Relaxed structures from a DFT study of Co on Si's site in Si2ON2 (Cmc21)

They can include metastable forms and reference structures, such as a clean host or a free molecule. Learned potentials proposed many of the starting structures, and made any amorphous part.

A periodic cell (CoN32O16Si31, charge -1, atomic moments summing to 3.6 μB), relaxed in r2SCAN:
80
Lattice="8.8846 -5.5009 0 -8.8846 -5.5009 0 0 -5.5009 -9.712" pbc="T T T"
Si -1.574 -10.173 -9.707
Si 1.585 -10.204 -9.71
Co -7.378 -10.117 -9.7
Si 7.245 -10.119 -9.697
O -4.477 -12.532 -9.511
O 4.49 -12.468 -9.524
O 0.007 -9.865 -9.461
O -0.182 -15.061 -9.397
N -1.959 -11.686 -8.956
N 1.947 -11.713 -8.962
N 6.976 -11.67 -8.956
N 2.542 -8.984 -8.967
N -2.5 -8.921 -8.951
N 6.211 -8.939 -8.962
N -6.166 -8.895 -8.921
N 1.897 -6.297 -8.933
Si 1.58 -11.865 -7.291
Si -1.563 -11.837 -7.289
Si -5.95 -9.087 -7.273
Si -2.842 -9.071 -7.268
Si 2.848 -9.094 -7.277
Si 5.964 -9.07 -7.273
Si -1.562 -6.302 -7.281
Si 1.571 -6.338 -7.289
O 0.002 -12.191 -7.05
O -0.005 -6.613 -6.967
O -4.387 -9.419 -6.924
O 4.411 -9.403 -6.948
N -2.507 -13.061 -6.531
N 2.513 -13.084 -6.52
N -6.899 -10.333 -6.534
N -1.895 -10.313 -6.536
N 1.925 -10.344 -6.54
N 6.915 -10.301 -6.529
N -2.484 -7.552 -6.528
N 2.473 -7.592 -6.521
Si -1.551 -10.17 -4.855
Si 1.588 -10.196 -4.856
Si -6.012 -7.449 -4.858
Si -2.864 -7.417 -4.856
Si 2.871 -7.439 -4.865
Si 6.015 -7.413 -4.856
Si -1.572 -4.664 -4.862
Si 1.585 -4.694 -4.871
O 0.017 -9.851 -4.596
O -4.438 -7.116 -4.599
O 4.443 -7.088 -4.621
O 0.008 -4.36 -4.639
N -1.951 -11.672 -4.103
N 1.928 -11.727 -4.137
N -6.384 -8.958 -4.104
N 2.53 -8.951 -4.129
N -2.475 -8.925 -4.104
N 6.401 -8.92 -4.098
N -1.951 -6.169 -4.096
N 1.945 -6.201 -4.103
Si -7.319 -6.345 -2.451
Si -2.87 -9.079 -2.435
Si 2.867 -9.1 -2.441
Si 1.584 -6.353 -2.427
Si -1.571 -6.331 -2.424
Si 7.314 -6.325 -2.427
Si -2.864 -3.576 -2.425
Si 2.861 -3.593 -2.431
O -0.009 -12.194 -2.218
O -4.444 -9.405 -2.206
O 4.453 -9.406 -2.192
O 0.002 -6.659 -2.194
N 1.919 -10.334 -1.81
N -1.968 -10.326 -1.673
N -6.406 -7.596 -1.683
N -2.503 -7.569 -1.672
N 2.517 -7.583 -1.678
N 6.404 -7.575 -1.673
N -1.939 -4.819 -1.669
N 1.948 -4.841 -1.674
Si -2.918 -7.409 -0.004
Si 2.932 -7.426 -0.001
Si -2.846 -1.896 -0.003
Si 2.844 -1.939 -0.004

A periodic cell (CoN32O16Si31, charge +1), relaxed in r2SCAN:
80
Lattice="8.8846 -5.5009 0 -8.8846 -5.5009 0 0 -5.5009 -9.712" pbc="T T T"
Co -7.353 -10.133 -9.687
O -4.433 -12.577 -9.473
O 4.465 -12.59 -9.468
O 0.009 -9.845 -9.466
O -0.079 -15.2 -9.403
N -2.534 -14.436 -8.962
N 2.61 -14.439 -8.96
N -6.936 -11.703 -8.97
N -1.924 -11.692 -8.96
N 1.951 -11.686 -8.96
N 6.949 -11.688 -8.967
N -2.487 -8.942 -8.96
N 2.497 -8.92 -8.958
Si -1.555 -11.838 -7.285
Si 1.581 -11.836 -7.282
Si -2.837 -9.088 -7.284
Si 2.869 -9.082 -7.279
Si 6.01 -9.075 -7.275
Si -1.577 -6.326 -7.288
Si 1.567 -6.331 -7.261
Si -5.971 -9.102 -7.245
O 0 -6.655 -7.066
O 0.015 -12.18 -7.04
O -4.408 -9.434 -7.021
O 4.439 -9.407 -7.041
N -2.494 -13.069 -6.531
N 2.519 -13.077 -6.535
N -6.932 -10.324 -6.531
N -1.909 -10.324 -6.533
N 1.948 -10.326 -6.526
N 6.942 -10.318 -6.537
N -2.489 -7.572 -6.536
N 2.497 -7.572 -6.527
Si -1.557 -10.178 -4.857
Si 1.579 -10.175 -4.851
Si -5.989 -7.428 -4.855
Si -2.852 -7.424 -4.861
Si 2.88 -7.419 -4.852
Si 6.022 -7.423 -4.857
Si -1.567 -4.673 -4.862
Si 1.573 -4.672 -4.853
O 0.013 -9.857 -4.589
O -4.424 -7.096 -4.609
O 4.449 -7.097 -4.609
O 0.005 -4.337 -4.622
N -1.934 -11.687 -4.103
N 1.959 -11.688 -4.094
N -6.371 -8.94 -4.11
N -2.486 -8.936 -4.11
N 2.51 -8.937 -4.098
N 6.391 -8.937 -4.106
N -1.926 -6.185 -4.108
N 1.945 -6.184 -4.104
Si -2.861 -9.078 -2.443
Si 2.908 -9.066 -2.432
Si -7.315 -6.376 -2.429
Si -1.563 -6.334 -2.436
Si 1.569 -6.334 -2.435
Si 7.314 -6.337 -2.434
Si -2.848 -3.587 -2.433
Si 2.888 -3.606 -2.442
O 0.002 -12.159 -2.171
O -4.428 -9.42 -2.185
O 4.463 -9.407 -2.166
O 0.006 -6.669 -2.177
N 1.999 -10.357 -1.685
N -1.94 -10.324 -1.682
N -6.375 -7.597 -1.686
N -2.493 -7.573 -1.679
N 2.504 -7.573 -1.678
N 6.399 -7.578 -1.677
N -1.929 -4.827 -1.676
N 1.956 -4.831 -1.675
Si -2.858 -7.411 -0.01
Si 2.899 -7.386 -0.025
Si -1.56 -4.681 -0.004
Si 1.572 -4.672 -0.007
Si 7.245 -4.679 -0.011
Si -2.849 -1.939 -0.007
Si 2.906 -1.94 -0.034

A periodic cell (CoN32O16Si31, charge +1, atomic moments summing to 1.8 μB), relaxed in r2SCAN:
80
Lattice="8.8846 -5.5009 0 -8.8846 -5.5009 0 0 -5.5009 -9.712" pbc="T T T"
Co -7.39 -10.171 -9.7
Si -1.567 -10.169 -9.711
Si 7.252 -10.139 -9.693
O -4.442 -12.555 -9.473
O 4.452 -12.594 -9.478
O 0.007 -9.842 -9.469
O -0.103 -15.119 -9.319
N -2.585 -14.422 -8.956
N -6.939 -11.736 -8.99
N -1.938 -11.677 -8.953
N 1.944 -11.692 -8.963
N 6.941 -11.667 -8.963
N -2.486 -8.924 -8.955
N 2.498 -8.936 -8.965
N 2.563 -14.423 -8.947
Si -1.572 -11.828 -7.279
Si 1.566 -11.841 -7.285
Si -6.003 -9.088 -7.256
Si -2.855 -9.076 -7.283
Si 2.858 -9.089 -7.279
Si 5.991 -9.066 -7.269
Si -1.592 -6.315 -7.285
Si 1.554 -6.336 -7.269
O -0.013 -6.654 -7.078
O -0.002 -12.168 -7.039
O -4.432 -9.418 -7.048
O 4.423 -9.405 -7.018
N -2.509 -13.06 -6.523
N 2.501 -13.076 -6.529
N -6.942 -10.33 -6.541
N -1.933 -10.314 -6.526
N 1.932 -10.329 -6.534
N 6.93 -10.308 -6.531
N -2.504 -7.561 -6.531
N 2.484 -7.576 -6.533
Si -1.572 -10.167 -4.853
Si 1.565 -10.187 -4.86
Si -5.998 -7.435 -4.86
Si -2.863 -7.414 -4.854
Si 2.867 -7.426 -4.857
Si -1.574 -4.663 -4.858
Si 1.567 -4.681 -4.86
Si 6.013 -7.413 -4.849
O 0.003 -9.857 -4.591
O -4.437 -7.094 -4.602
O 4.435 -7.103 -4.605
O 0.002 -4.335 -4.624
N -1.951 -11.672 -4.091
N 1.94 -11.704 -4.112
N -6.368 -8.954 -4.117
N -2.488 -8.922 -4.1
N 2.498 -8.948 -4.104
N 6.391 -8.924 -4.099
N -1.939 -6.172 -4.103
N 1.933 -6.193 -4.109
Si -7.313 -6.402 -2.452
Si 2.896 -3.622 -2.451
Si -2.856 -9.069 -2.43
Si 2.91 -9.071 -2.442
Si -1.573 -6.323 -2.431
Si 1.56 -6.343 -2.438
Si 7.313 -6.318 -2.424
Si -2.847 -3.573 -2.426
O 0.003 -12.152 -2.172
O -4.422 -9.432 -2.18
O 4.462 -9.408 -2.166
O -0.005 -6.666 -2.179
N 2.012 -10.386 -1.693
N -1.915 -10.3 -1.665
N -6.369 -7.608 -1.696
N -2.504 -7.558 -1.673
N 2.487 -7.59 -1.681
N 6.394 -7.561 -1.673
N -1.931 -4.814 -1.671
N 1.956 -4.841 -1.681
Si -2.868 -7.399 -0.003
Si 2.885 -7.406 -0.022
Si 1.566 -4.684 -0.014
Si 2.915 -1.962 -0.043
Si -2.855 -1.92 -0.003

A periodic cell (CoN32O16Si31, charge +1, atomic moments summing to 3.5 μB), relaxed in r2SCAN:
80
Lattice="8.8846 -5.5009 0 -8.8846 -5.5009 0 0 -5.5009 -9.712" pbc="T T T"
Si -2.889 -12.895 -9.71
Si -1.566 -10.173 -9.706
Si 7.243 -10.161 -9.675
O -4.467 -12.555 -9.472
O 4.455 -12.596 -9.489
O 0.006 -9.846 -9.46
O -0.12 -15.22 -9.248
N 1.934 -11.698 -8.97
N 2.515 -8.965 -8.976
N -2.487 -8.931 -8.952
N 1.91 -6.26 -8.966
N -2.583 -14.42 -8.949
N 2.552 -14.395 -8.946
N -1.952 -11.677 -8.947
N 6.914 -11.68 -8.945
Si -1.57 -11.827 -7.275
Si 1.568 -11.841 -7.29
Si -5.99 -9.087 -7.26
Si -2.852 -9.079 -7.278
Si 2.86 -9.09 -7.291
Si 5.992 -9.062 -7.258
Si -1.601 -6.318 -7.274
Si 1.539 -6.333 -7.266
O -4.426 -9.434 -7.05
O 0.001 -12.17 -7.043
O 4.425 -9.395 -7.009
O -0.024 -6.651 -7.045
N -2.502 -13.057 -6.517
N 2.508 -13.074 -6.537
N -6.939 -10.325 -6.546
N -1.926 -10.313 -6.519
N 1.933 -10.327 -6.543
N 6.922 -10.31 -6.524
N -2.51 -7.567 -6.521
N 2.484 -7.573 -6.545
Si 1.572 -10.182 -4.869
Si -5.996 -7.437 -4.867
Si 2.875 -7.417 -4.873
Si -1.572 -4.663 -4.856
Si 1.569 -4.676 -4.868
Si -1.564 -10.162 -4.846
Si -2.864 -7.415 -4.845
Si 6.021 -7.408 -4.843
O 0.011 -9.848 -4.59
O -4.438 -7.095 -4.596
O 4.441 -7.094 -4.61
O 0.004 -4.338 -4.624
N -1.946 -11.666 -4.083
N 1.935 -11.707 -4.131
N -6.368 -8.951 -4.12
N -2.484 -8.921 -4.089
N 2.518 -8.943 -4.125
N 6.403 -8.918 -4.095
N -1.941 -6.171 -4.098
N 1.932 -6.192 -4.121
Si 2.936 -9.055 -2.467
Si -7.309 -6.388 -2.47
Si 2.886 -3.618 -2.452
Si -2.862 -9.067 -2.42
Si -1.571 -6.327 -2.426
Si 1.56 -6.344 -2.45
Si 7.314 -6.308 -2.414
Si -2.827 -3.57 -2.424
O 0.01 -12.118 -2.167
O -4.431 -9.423 -2.178
O 4.481 -9.394 -2.171
O -0.002 -6.68 -2.183
N 2.033 -10.362 -1.748
N -1.927 -10.298 -1.651
N -6.391 -7.604 -1.696
N -2.513 -7.554 -1.666
N 2.506 -7.578 -1.697
N 6.415 -7.564 -1.665
N -1.92 -4.815 -1.669
N 1.943 -4.838 -1.69
Co -7.381 -4.678 -0.052
Si 2.888 -7.388 -0.031
Si 1.562 -4.689 -0.02
Si 2.884 -1.973 -0.035
Si -2.855 -1.93 0

A periodic cell (CoN32O16Si31, charge +3), relaxed in r2SCAN:
80
Lattice="8.8846 -5.5009 0 -8.8846 -5.5009 0 0 -5.5009 -9.712" pbc="T T T"
O 4.422 -12.443 -9.584
Si 1.482 -10.067 -9.621
O -0.059 -9.694 -9.618
O -0.104 -15.056 -9.508
O -4.408 -12.531 -9.471
N -2.533 -14.387 -8.97
N -1.907 -11.63 -8.978
N 6.921 -11.634 -8.989
N -2.571 -8.884 -8.979
N 1.918 -11.594 -8.934
N 2.429 -8.824 -8.894
N -6.693 -11.454 -8.805
N -6.116 -10.19 -8.81
Si 1.595 -11.897 -7.278
Si -1.539 -11.801 -7.299
Si -2.83 -9.061 -7.287
Si 6.019 -9.029 -7.281
Si -1.619 -6.292 -7.312
Si 2.872 -9.106 -7.235
O -0.037 -6.708 -7.192
O 0.022 -12.201 -7.061
O 4.449 -9.391 -7.069
Si -5.949 -9.304 -7.138
Si 1.513 -6.376 -7.137
O -4.377 -9.502 -6.953
N -2.524 -13.01 -6.551
N -1.843 -10.267 -6.564
N 6.971 -10.274 -6.552
N -6.383 -7.716 -6.603
N -2.533 -7.528 -6.559
N 1.991 -10.392 -6.51
N 2.466 -7.606 -6.477
N 1.889 -4.896 -6.392
Si -1.529 -10.147 -4.876
Si -6.013 -7.518 -4.884
Si -2.879 -7.412 -4.88
Si 5.99 -7.369 -4.877
Si -1.625 -4.633 -4.858
Si 1.592 -10.224 -4.848
Si 2.87 -7.434 -4.815
Si 1.489 -4.7 -4.747
O 0.043 -9.859 -4.571
O -4.466 -7.166 -4.627
O 4.415 -7.027 -4.59
O -0.056 -4.325 -4.514
N 1.926 -11.78 -4.141
N -1.942 -11.651 -4.129
N 2.526 -8.969 -4.097
N -2.456 -8.905 -4.13
N 6.315 -8.896 -4.132
N 1.863 -6.239 -4.062
N -1.995 -6.149 -4.125
N -6.4 -9.001 -4.03
Si -2.809 -9.047 -2.464
Si -7.353 -6.483 -2.489
Si -1.662 -6.268 -2.452
Si 7.303 -6.313 -2.465
Si -2.906 -3.531 -2.455
Si 2.89 -9.085 -2.442
Si 1.452 -6.43 -2.444
Si 2.963 -3.654 -2.39
O -0.024 -12.216 -2.185
O -4.367 -9.432 -2.162
O 4.421 -9.377 -2.115
O -0.088 -6.54 -2.12
N 1.943 -10.412 -1.803
N -1.897 -10.292 -1.705
N -2.516 -7.54 -1.692
N 6.348 -7.522 -1.711
N -2.019 -4.777 -1.699
N -6.425 -7.66 -1.627
N 2.386 -7.641 -1.636
N 2.222 -5.055 -1.487
Si 2.986 -6.583 -0.439
Co 1.465 -10.024 -0.197
Si -2.826 -7.366 -0.019
Si -1.639 -4.613 -0.043
Si 7.233 -4.629 -0.027
Si -2.875 -1.874 -0.044
Si 2.955 -1.918 -0.004

A periodic cell (CoN32O16Si31, charge +3, atomic moments summing to 1.5 μB), relaxed in r2SCAN:
80
Lattice="8.8846 -5.5009 0 -8.8846 -5.5009 0 0 -5.5009 -9.712" pbc="T T T"
Co -7.346 -10.131 -9.676
O -4.429 -12.591 -9.459
O 4.458 -12.608 -9.478
O -0.004 -9.848 -9.466
O -0.081 -15.229 -9.437
N -2.518 -14.43 -8.956
N 2.584 -14.425 -8.951
N -6.91 -11.686 -8.968
N -1.933 -11.689 -8.953
N 1.952 -11.681 -8.956
N 6.93 -11.689 -8.965
N -2.488 -8.942 -8.956
N 2.473 -8.913 -8.956
Si -1.559 -11.838 -7.281
Si 1.575 -11.826 -7.278
Si -2.853 -9.087 -7.284
Si 2.859 -9.075 -7.277
Si 6.003 -9.078 -7.273
Si -1.592 -6.329 -7.29
Si -5.989 -9.091 -7.227
Si 1.55 -6.326 -7.249
O 4.431 -9.385 -7.054
O -0.013 -6.648 -7.09
O 0.009 -12.156 -7.036
O -4.427 -9.427 -7.044
N -2.488 -13.075 -6.524
N 2.501 -13.07 -6.529
N -6.948 -10.317 -6.53
N -1.938 -10.327 -6.526
N 1.95 -10.32 -6.523
N 6.923 -10.323 -6.531
N -2.497 -7.573 -6.533
N 2.482 -7.565 -6.528
Si -1.565 -10.179 -4.855
Si 1.567 -10.168 -4.857
Si -6.002 -7.42 -4.852
Si -2.87 -7.423 -4.863
Si 2.869 -7.407 -4.856
Si 6.011 -7.423 -4.853
Si -1.576 -4.673 -4.861
Si 1.56 -4.664 -4.849
O 0.001 -9.864 -4.591
O -4.437 -7.109 -4.604
O 4.44 -7.111 -4.613
O -0.008 -4.352 -4.617
N -1.951 -11.687 -4.101
N 1.961 -11.672 -4.086
N -6.399 -8.926 -4.104
N -2.487 -8.932 -4.108
N 2.484 -8.924 -4.097
N 6.386 -8.939 -4.101
N -1.953 -6.184 -4.104
N 1.948 -6.171 -4.102
Si -2.877 -9.076 -2.441
Si 2.909 -9.037 -2.447
Si -7.329 -6.396 -2.44
Si -1.571 -6.335 -2.431
Si 1.557 -6.321 -2.438
Si 7.3 -6.336 -2.434
Si -2.858 -3.589 -2.428
Si 2.876 -3.601 -2.443
O -0.007 -12.122 -2.16
O -4.442 -9.408 -2.192
O 4.447 -9.405 -2.166
O -0.004 -6.657 -2.19
N 2.014 -10.359 -1.657
N -1.965 -10.324 -1.681
N -6.379 -7.584 -1.68
N -2.493 -7.575 -1.675
N 2.477 -7.572 -1.675
N 6.397 -7.581 -1.678
N -1.951 -4.831 -1.673
N 1.95 -4.824 -1.672
Si -2.855 -7.408 -0.006
Si 2.896 -7.371 -0.03
Si -1.568 -4.68 -0.003
Si 1.555 -4.669 -0.01
Si 7.224 -4.686 -0.012
Si 2.92 -1.952 -0.033
Si -2.854 -1.942 -0.009

A periodic cell (CoN32O16Si31, charge -3, atomic moments summing to 1.9 μB), relaxed in r2SCAN:
80
Lattice="8.8846 -5.5009 0 -8.8846 -5.5009 0 0 -5.5009 -9.712" pbc="T T T"
Si 2.819 -12.988 -9.698
Si 2.843 -7.411 -9.7
Si 7.577 -10.178 -9.613
O -4.431 -12.642 -9.494
O 4.4 -12.586 -9.504
O -0.003 -9.834 -9.519
N -2.417 -14.412 -8.976
N -1.952 -11.66 -8.974
N 1.91 -11.687 -8.975
N 6.922 -11.715 -9.017
N 2.54 -8.982 -8.985
N -2.52 -8.922 -8.991
N 2.43 -14.409 -8.937
N 1.888 -6.307 -8.937
O 8.598 -10.21 -8.238
Si -1.347 -6.152 -7.4
Si -1.586 -11.79 -7.3
Si 1.579 -11.84 -7.299
Si -6.037 -9.087 -7.345
Si 2.896 -9.075 -7.309
Si 6.061 -9.067 -7.312
Si -2.854 -8.985 -7.3
Si 1.585 -6.338 -7.31
O 4.477 -9.374 -7.106
O -0.012 -12.087 -7.038
O -4.427 -9.306 -7.046
O 0.067 -6.776 -6.835
N -1.963 -10.282 -6.55
N -2.408 -7.494 -6.581
N 2.456 -13.088 -6.523
N -2.486 -13.043 -6.536
N -6.847 -10.361 -6.504
N 1.997 -10.335 -6.544
N 6.857 -10.321 -6.471
N 2.544 -7.588 -6.528
Si 1.612 -10.191 -4.869
Si -1.559 -10.149 -4.882
Si -5.998 -7.444 -4.881
Si -2.819 -7.391 -4.928
Si 2.883 -7.436 -4.869
Si 6.027 -7.404 -4.863
Si -1.573 -4.662 -4.859
Si 1.605 -4.689 -4.877
O 0.027 -9.869 -4.676
O -4.414 -7.117 -4.673
O 4.456 -7.086 -4.605
O 0.018 -4.354 -4.639
N -1.952 -11.651 -4.117
N 1.962 -11.713 -4.137
N -6.365 -8.946 -4.103
N -2.448 -8.895 -4.117
N 2.522 -8.939 -4.124
N 6.401 -8.909 -4.098
N -1.946 -6.158 -4.09
N 1.959 -6.194 -4.101
Si -2.806 -9.081 -2.428
Si 2.795 -9.109 -2.413
Si -7.331 -6.327 -2.447
Si -1.576 -6.304 -2.432
Si 1.596 -6.324 -2.432
Si 7.315 -6.313 -2.428
Si -2.916 -3.558 -2.437
Si 2.901 -3.562 -2.432
O 8.867 -6.782 -2.28
O -4.4 -9.388 -2.216
O 4.403 -9.417 -2.201
O 0.005 -6.589 -2.186
N 1.787 -10.298 -1.824
N -1.879 -10.305 -1.677
N -6.37 -7.563 -1.688
N -2.473 -7.555 -1.683
N 2.487 -7.566 -1.687
N 6.336 -7.547 -1.705
N -1.97 -4.796 -1.686
N 1.974 -4.812 -1.687
Co 1.029 -10.186 -0.059
Si -2.855 -7.44 -0.01
Si 1.584 -4.678 -0.013
Si -1.589 -4.647 -0.016
Si -2.913 -1.897 -0.022

A periodic cell (CoN32O16Si31, charge -2, atomic moments summing to 2.8 μB), relaxed in r2SCAN:
80
Lattice="8.8846 -5.5009 0 -8.8846 -5.5009 0 0 -5.5009 -9.712" pbc="T T T"
Si -2.957 -12.904 -9.71
Si -1.575 -10.169 -9.7
Co -7.415 -10.111 -9.711
Si 7.256 -10.087 -9.664
Si -2.841 -7.379 -9.709
O -4.51 -12.508 -9.52
O 4.5 -12.431 -9.546
O 0.009 -9.879 -9.459
O -0.229 -14.991 -9.278
N -1.981 -11.681 -8.953
N 1.946 -11.726 -8.971
N 2.567 -9.013 -8.975
N 6.145 -8.938 -8.962
N 6.981 -11.66 -8.944
N -6.106 -8.898 -8.937
N -2.495 -8.91 -8.946
N 1.804 -6.374 -8.938
Si 1.584 -11.879 -7.3
Si -1.564 -11.835 -7.291
Si -5.938 -9.099 -7.307
Si -2.841 -9.066 -7.262
Si 2.842 -9.1 -7.281
Si 5.947 -9.064 -7.269
Si -1.556 -6.29 -7.272
Si 1.56 -6.346 -7.31
O 0 -12.188 -7.058
O -4.375 -9.418 -6.895
O 4.402 -9.398 -6.917
O -0.014 -6.593 -6.903
N -2.506 -13.056 -6.527
N 2.512 -13.1 -6.53
N 1.926 -10.357 -6.546
N -6.878 -10.346 -6.546
N -1.888 -10.309 -6.534
N 6.897 -10.294 -6.521
N 2.464 -7.601 -6.524
N -2.481 -7.548 -6.521
Si -1.54 -10.163 -4.853
Si 1.602 -10.208 -4.855
Si -6.017 -7.467 -4.871
Si -2.863 -7.415 -4.851
Si 2.875 -7.448 -4.875
Si 6.021 -7.404 -4.85
Si -1.568 -4.658 -4.862
Si 1.597 -4.708 -4.892
O 0.016 -4.37 -4.652
O 0.029 -9.847 -4.606
O -4.44 -7.128 -4.604
O 4.448 -7.081 -4.628
N 1.92 -11.75 -4.16
N -1.95 -11.659 -4.094
N -6.378 -8.975 -4.111
N 2.555 -8.96 -4.148
N -2.459 -8.917 -4.095
N 6.421 -8.907 -4.091
N -1.96 -6.16 -4.088
N 1.947 -6.211 -4.109
Si -7.305 -6.334 -2.457
Si -2.861 -9.08 -2.423
Si 2.866 -9.116 -2.445
Si 1.593 -6.363 -2.432
Si -1.572 -6.328 -2.416
Si 7.332 -6.314 -2.415
Si -2.854 -3.562 -2.419
Si 2.862 -3.597 -2.435
O 0 -12.21 -2.24
O -4.437 -9.415 -2.218
O 4.468 -9.386 -2.201
O 0.002 -6.66 -2.203
N 1.92 -10.334 -1.869
N -1.949 -10.315 -1.655
N -6.407 -7.607 -1.693
N -2.513 -7.561 -1.665
N 2.532 -7.581 -1.69
N 6.422 -7.566 -1.665
N -1.934 -4.813 -1.663
N 1.947 -4.848 -1.681
Si 2.944 -7.442 -0.003
Si 1.594 -4.715 0
Si 2.801 -1.937 0

A periodic cell (CoN32O16Si31, atomic moments summing to 0.9 μB), relaxed in r2SCAN:
80
Lattice="8.8846 -5.5009 0 -8.8846 -5.5009 0 0 -5.5009 -9.712" pbc="T T T"
Si -2.899 -12.894 -9.71
Si -1.56 -10.166 -9.706
Si 7.261 -10.129 -9.665
Si -2.862 -7.416 -9.709
O 4.446 -12.6 -9.482
O -4.467 -12.534 -9.484
O 0.017 -9.858 -9.471
O -0.124 -15.138 -9.22
N 2.575 -14.454 -8.96
N -2.616 -14.418 -8.954
N -1.95 -11.674 -8.952
N 1.943 -11.71 -8.97
N 2.518 -8.953 -8.97
N 1.884 -6.261 -8.985
N 6.925 -11.663 -8.948
N -2.477 -8.92 -8.948
Si 1.573 -11.86 -7.296
Si -1.569 -11.826 -7.281
Si -6 -9.115 -7.287
Si -2.856 -9.074 -7.277
Si 2.856 -9.096 -7.286
Si 5.983 -9.061 -7.265
Si -1.591 -6.311 -7.277
Si 1.548 -6.347 -7.285
O -0.002 -12.172 -7.043
O -4.424 -9.419 -7.025
O 4.422 -9.404 -6.991
O -0.023 -6.652 -7.031
N -2.505 -13.054 -6.521
N 2.502 -13.099 -6.542
N -6.925 -10.353 -6.539
N -1.924 -10.311 -6.523
N 1.939 -10.347 -6.542
N 6.923 -10.302 -6.524
N -2.504 -7.56 -6.523
N 2.475 -7.59 -6.535
Si 1.584 -10.203 -4.864
Si -6.004 -7.46 -4.872
Si 2.871 -7.445 -4.865
Si -1.567 -4.658 -4.856
Si 1.582 -4.703 -4.868
Si -1.557 -10.163 -4.849
Si -2.863 -7.414 -4.848
Si 6.02 -7.404 -4.844
O 0.018 -9.861 -4.601
O -4.44 -7.113 -4.606
O 4.44 -7.102 -4.615
O 0.013 -4.355 -4.628
N -1.951 -11.66 -4.082
N 1.938 -11.729 -4.132
N -6.359 -8.977 -4.118
N 2.523 -8.965 -4.119
N -2.467 -8.915 -4.09
N 6.418 -8.909 -4.094
N -1.951 -6.163 -4.096
N 1.937 -6.214 -4.109
Si -7.286 -6.382 -2.451
Si -2.845 -9.07 -2.42
Si 2.907 -9.104 -2.443
Si 1.569 -6.362 -2.437
Si -1.574 -6.318 -2.425
Si 7.335 -6.308 -2.412
Si -2.835 -3.557 -2.423
Si 2.898 -3.629 -2.447
O 0.019 -12.163 -2.191
O -4.412 -9.442 -2.192
O 4.482 -9.38 -2.186
O -0.006 -6.666 -2.186
N 2.037 -10.393 -1.733
N -6.376 -7.627 -1.699
N -2.511 -7.551 -1.668
N 2.487 -7.607 -1.685
N 6.41 -7.549 -1.663
N 1.967 -4.859 -1.683
N -1.923 -4.805 -1.668
N -1.894 -10.291 -1.649
Si 2.876 -7.445 -0.02
Co -7.423 -4.67 -0.016
Si 1.585 -4.698 -0.012
Si 2.875 -1.946 -0.036

A periodic cell (CoN32O16Si31, atomic moments summing to 2.7 μB), relaxed in r2SCAN:
80
Lattice="8.8846 -5.5009 0 -8.8846 -5.5009 0 0 -5.5009 -9.712" pbc="T T T"
Si -2.9 -12.896 -9.706
Si -1.566 -10.164 -9.703
Si 7.265 -10.14 -9.656
Si -2.854 -7.409 -9.71
O -4.471 -12.545 -9.475
O 4.467 -12.534 -9.514
O 0.012 -9.849 -9.466
O -0.125 -15.18 -9.207
N 2.596 -14.394 -8.969
N 1.939 -11.706 -8.976
N 2.539 -8.981 -8.979
N 1.861 -6.309 -8.986
N -2.606 -14.418 -8.948
N -1.956 -11.671 -8.948
N 6.934 -11.672 -8.94
N -2.49 -8.919 -8.949
Si 1.571 -11.851 -7.301
Si -1.573 -11.821 -7.278
Si -6.006 -9.089 -7.298
Si -2.868 -9.072 -7.276
Si 2.858 -9.096 -7.292
Si 5.984 -9.059 -7.26
Si -1.595 -6.314 -7.268
Si 1.531 -6.349 -7.299
O -0.003 -12.16 -7.046
O -4.435 -9.421 -7.031
O 4.423 -9.393 -6.983
O -0.032 -6.651 -6.994
N -6.939 -10.338 -6.563
N -2.502 -13.052 -6.517
N 2.496 -13.084 -6.536
N -1.933 -10.307 -6.52
N 1.936 -10.339 -6.544
N 6.915 -10.304 -6.521
N -2.516 -7.56 -6.519
N 2.473 -7.585 -6.548
Si 1.581 -10.194 -4.868
Si -6.007 -7.448 -4.87
Si 2.867 -7.434 -4.879
Si -1.572 -4.658 -4.856
Si 1.575 -4.691 -4.886
Si -1.562 -10.159 -4.848
Si -2.868 -7.414 -4.843
Si 6.017 -7.403 -4.843
O 0.015 -9.855 -4.602
O -4.443 -7.109 -4.597
O 4.437 -7.097 -4.62
O 0.007 -4.347 -4.633
N -1.953 -11.658 -4.08
N 1.939 -11.715 -4.127
N -6.368 -8.965 -4.125
N 2.518 -8.952 -4.121
N -2.469 -8.914 -4.084
N 6.41 -8.91 -4.093
N -1.953 -6.163 -4.093
N 1.932 -6.202 -4.126
Si -7.291 -6.377 -2.452
Si 1.569 -6.345 -2.452
Si 2.891 -3.62 -2.454
Si -2.85 -9.071 -2.413
Si 2.913 -9.072 -2.449
Si -1.574 -6.321 -2.422
Si 7.331 -6.306 -2.412
Si -2.834 -3.56 -2.422
O 0.018 -12.146 -2.189
O -4.42 -9.436 -2.194
O 4.478 -9.385 -2.181
O -0.003 -6.667 -2.193
N 2.014 -10.363 -1.735
N -6.373 -7.613 -1.701
N -2.51 -7.552 -1.662
N 2.509 -7.574 -1.702
N 6.421 -7.557 -1.663
N -1.925 -4.808 -1.666
N 1.95 -4.842 -1.691
N -1.905 -10.295 -1.641
Si 2.904 -7.409 -0.031
Co -7.397 -4.667 -0.015
Si 1.578 -4.697 -0.017
Si 2.87 -1.964 -0.027
